Crystal record: AuCdSn2 (P-6m2)

The starting structure is that of AuSn (P6_3/mmc), with 1/2 of the Au replaced by Cd in one ordered arrangement.

How was it computed?
Structure relaxed by PBE in the program VASP. Relaxed separately: the machine-learned potential SevenNet-l3i5.

Computing times, on virtual CPUs of a shared server
Method | k-points | One run
PBE (VASP) | 10×10×4 | 4.3 min on 2 CPUs
r2SCAN+D3(BJ) (VASP) | 10×10×4 | 8 min on 2 CPUs
SevenNet-l3i5 | n/a | under 1 s on 1 CPU
One run is the wall time to compute the 8-atom cell from scratch, at fixed geometry with those k-points, plus any analysis of its bands, orbitals and charges, which differs between methods.

The density of states is a broadened average over interpolated bands, and can be 20% or more from the value at the Fermi level itself. The k-mesh alone can make changes of about 3% in the density of states, so its trend here is hardly resolved.

Where are the atoms?
The crystal is hexagonal, P-6m2 (No. 187), with a = 4.551 Å, c = 11.526 Å. Its sites are Cd 2g (0, 0, 0.1290); Sn 2i (2/3, 1/3, 0.2752), 1c (1/3, 2/3, 0), 1d (1/3, 2/3, 1/2); Au 2g (0, 0, 0.3766).

What is known of its stability?
At 0 K, SevenNet-l3i5 finds a vibration that is very soft or unstable.

What does the calculation predict?
Method | Formation energy (eV/atom) | Volume per atom (Å³) | Bulk modulus (GPa) | Density of states at E_F (states/eV per atom)
PBE | −0.051 | 25.84 | n/a | 0.47
SevenNet-l3i5 | −0.067 | 25.64 | 51 | n/a

It has no band gap in PBE.